Relaxed structures: SnGeSi3

In SnGeSi3, one Si atom in 18 (site 2 of 6) was replaced by Al, P or Sb. All runs used one cell of 30 atoms, in which the atoms and the lattice relaxed.

SnGeSi3 (R3m), relaxed in r2SCAN:
{"group": "R3m", "cell": {"a": 4.039, "c": 49.629}, "sites": [["Ge", "3a", 0, 0, 0.2983], ["Ge", "3a", 0, 0, 0.5535], ["Si", "3a", 0, 0, 0.1002], ["Si", "3a", 0, 0, 0.347], ["Si", "3a", 0, 0, 0.5052], ["Si", "3a", 0, 0, 0.6947], ["Si", "3a", 0, 0, 0.9022], ["Si", "3a", 0, 0, 0.9496], ["Sn", "3a", 0, 0, 0.1523], ["Sn", "3a", 0, 0, 0.7472]]}

Al substituting for Si (site 2 of 6) in SnGeSi3 (R3m), 1 in 18, relaxed in r2SCAN:
30
Lattice="-0.0002 6.9972 0.0005 6.0597 -3.4988 0.0005 -2.022 -1.1674 -16.6285" pbc="T T T"
Si 4.037 -2.321 -15.949
Si 2.009 1.16 -15.949
Si 0.008 4.656 -15.949
Si -0.008 -0.004 -15.247
Si 4.038 0.005 -15.233
Si 2.023 3.494 -15.233
Sn -0.005 -0.003 -12.645
Sn 4.038 0.004 -12.623
Sn 2.022 3.495 -12.623
Si 2.011 -1.163 -11.635
Si -0.002 2.323 -11.635
Si 4.045 2.336 -11.622
Sn 2.002 -1.158 -9.053
Sn -0.001 2.313 -9.053
Sn 4.055 2.341 -9.044
Si 4.015 -2.318 -8.023
Si 2.039 1.177 -8.024
Si 0 4.637 -8.023
Ge 3.995 -2.307 -5.637
Ge 2.062 1.191 -5.638
Ge 0 4.614 -5.637
Al -0.001 -0.001 -4.889
Si 4.038 0 -4.899
Si 2.019 3.497 -4.899
Si 0.001 0 -2.462
Si 4.039 0 -2.526
Si 2.02 3.498 -2.526
Ge 2.021 -1.168 -1.736
Ge -0.001 2.334 -1.736
Ge 4.039 2.332 -1.736

Al substituting for Si (site 2 of 6) in SnGeSi3 (R3m), 1 in 18, relaxed in PBEsol (doubtful: it relaxed to a cell whose proportions differ from the given one's by over 8%):
30
Lattice="-0.0007 6.9795 0.0007 6.0441 -3.4904 0.0007 -2.0172 -1.1646 -16.5913" pbc="T T T"
Si 4.025 -2.315 -15.912
Si 2.003 1.157 -15.912
Si 0.008 4.643 -15.912
Si -0.009 -0.005 -15.219
Si 4.027 0.005 -15.201
Si 2.018 3.485 -15.201
Sn -0.007 -0.004 -12.627
Sn 4.028 0.004 -12.599
Sn 2.018 3.486 -12.599
Si 2.004 -1.16 -11.61
Si -0.003 2.315 -11.61
Si 4.035 2.33 -11.594
Sn 1.994 -1.154 -9.036
Sn -0.002 2.304 -9.036
Sn 4.047 2.336 -9.023
Si 4.002 -2.311 -8.002
Si 2.034 1.175 -8.002
Si 0 4.622 -8.002
Ge 3.984 -2.301 -5.617
Ge 2.058 1.188 -5.617
Ge 0 4.6 -5.617
Al -0.002 -0.001 -4.88
Si 4.027 0 -4.886
Si 2.013 3.488 -4.886
Si 0.001 0.001 -2.454
Si 4.029 0 -2.519
Si 2.014 3.489 -2.519
Ge 2.016 -1.166 -1.734
Ge -0.002 2.329 -1.734
Ge 4.028 2.326 -1.733

P substituting for Si (site 2 of 6) in SnGeSi3 (R3m), 1 in 18, relaxed in r2SCAN:
30
Lattice="0.0002 7.0151 -0.0001 6.0753 -3.5074 -0.0001 -2.0251 -1.1692 -16.4163" pbc="T T T"
Si 4.051 -2.351 -15.755
Si 2.035 1.175 -15.755
Si -0.011 4.684 -15.755
Si 0.004 0.003 -15.063
Si 4.05 -0.005 -15.069
Si 2.021 3.51 -15.069
Sn 0.003 0.002 -12.453
Sn 4.05 -0.004 -12.464
Sn 2.022 3.509 -12.464
Si 2.028 -1.171 -11.488
Si 0 2.342 -11.488
Si 4.047 2.337 -11.499
Sn 2.032 -1.173 -8.902
Sn 0 2.346 -8.902
Sn 4.044 2.335 -8.91
Si 4.062 -2.346 -7.94
Si 2.016 1.164 -7.939
Si -0.001 4.691 -7.94
Ge 4.017 -2.32 -5.55
Ge -0.001 4.639 -5.55
Ge 2.06 1.189 -5.55
P 0 0 -4.828
Si 4.051 -0.001 -4.778
Si 2.025 3.509 -4.778
Si 0 0 -2.516
Si 4.051 0 -2.451
Si 2.025 3.508 -2.451
Ge 2.021 -1.166 -1.751
Ge 0.001 2.333 -1.751
Ge 4.054 2.34 -1.752

P substituting for Si (site 2 of 6) in SnGeSi3 (R3m), 1 in 18, relaxed in PBEsol (doubtful: it relaxed to a cell whose proportions differ from the given one's by over 8%):
30
Lattice="0.0006 6.9972 0 6.06 -3.4981 0 -2.0203 -1.1664 -16.3695" pbc="T T T"
Si 4.041 -2.347 -15.706
Si 2.031 1.173 -15.706
Si -0.012 4.673 -15.706
Si 0.006 0.003 -15.025
Si 4.04 -0.006 -15.033
Si 2.015 3.502 -15.033
Sn 0.004 0.002 -12.423
Sn 4.04 -0.005 -12.438
Sn 2.016 3.501 -12.438
Si 2.024 -1.169 -11.457
Si 0 2.337 -11.457
Si 4.036 2.33 -11.471
Sn 2.029 -1.171 -8.88
Sn 0 2.343 -8.88
Sn 4.031 2.328 -8.891
Si 4.054 -2.342 -7.917
Si 2.009 1.16 -7.916
Si -0.001 4.682 -7.917
Ge 4.015 -2.32 -5.529
Ge 2.046 1.181 -5.528
Ge -0.001 4.637 -5.529
P 0.001 0 -4.811
Si 4.041 -0.001 -4.759
Si 2.02 3.5 -4.759
Si 0 0 -2.504
Si 4.041 0 -2.436
Si 2.02 3.5 -2.436
Ge 2.015 -1.162 -1.745
Ge 0.001 2.326 -1.745
Ge 4.045 2.335 -1.746

Sb substituting for Si (site 2 of 6) in SnGeSi3 (R3m), 1 in 18, relaxed in r2SCAN:
30
Lattice="-0.0011 7.0675 0 6.1201 -3.5347 0 -2.0396 -1.1775 -16.5325" pbc="T T T"
Si 4.079 -2.349 -15.824
Si 2.035 1.175 -15.824
Si 0.005 4.707 -15.824
Si -0.005 -0.003 -15.161
Si 4.079 0.005 -15.147
Si 2.044 3.53 -15.147
Sn -0.002 -0.001 -12.558
Sn 4.08 0.002 -12.536
Sn 2.042 3.532 -12.536
Si 2.032 -1.174 -11.593
Si -0.001 2.347 -11.593
Si 4.087 2.36 -11.586
Sn 2.03 -1.172 -9.003
Sn 0 2.344 -9.003
Sn 4.091 2.362 -8.998
Si 4.063 -2.345 -8.053
Si 2.056 1.187 -8.054
Si 0 4.691 -8.053
Ge 3.885 -2.243 -5.669
Ge 2.235 1.29 -5.67
Ge 0 4.486 -5.669
Sb 0 0 -4.903
Si 4.079 0 -4.811
Si 2.039 3.533 -4.811
Si 4.079 0 -2.459
Si 2.04 3.533 -2.459
Si 0.001 0 -2.326
Ge 2.059 -1.19 -1.705
Ge 4.062 2.345 -1.705
Ge -0.002 2.378 -1.705

Sb substituting for Si (site 2 of 6) in SnGeSi3 (R3m), 1 in 18, relaxed in PBEsol (doubtful: it relaxed to a cell whose proportions differ from the given one's by over 8%):
30
Lattice="-0.0014 7.0477 0.0001 6.1028 -3.525 0.0001 -2.0342 -1.1744 -16.4931" pbc="T T T"
Si 4.066 -2.342 -15.781
Si 2.029 1.171 -15.781
Si 0.005 4.693 -15.781
Si -0.007 -0.004 -15.131
Si 4.067 0.005 -15.116
Si 2.038 3.519 -15.116
Sn -0.003 -0.002 -12.538
Sn 4.067 0.002 -12.514
Sn 2.036 3.521 -12.514
Si 2.026 -1.171 -11.571
Si -0.001 2.34 -11.571
Si 4.075 2.353 -11.562
Sn 2.026 -1.17 -8.99
Sn 0 2.34 -8.99
Sn 4.077 2.354 -8.983
Si 4.054 -2.34 -8.037
Si 2.047 1.182 -8.038
Si 0 4.681 -8.037
Ge 3.878 -2.239 -5.655
Ge 2.224 1.284 -5.657
Ge 0 4.478 -5.655
Sb 0 0 -4.878
Si 4.067 0 -4.791
Si 2.033 3.523 -4.791
Si 4.067 0 -2.444
Si 2.034 3.523 -2.444
Si 0.001 0.001 -2.304
Ge 2.054 -1.188 -1.697
Ge 4.048 2.337 -1.697
Ge -0.002 2.373 -1.697
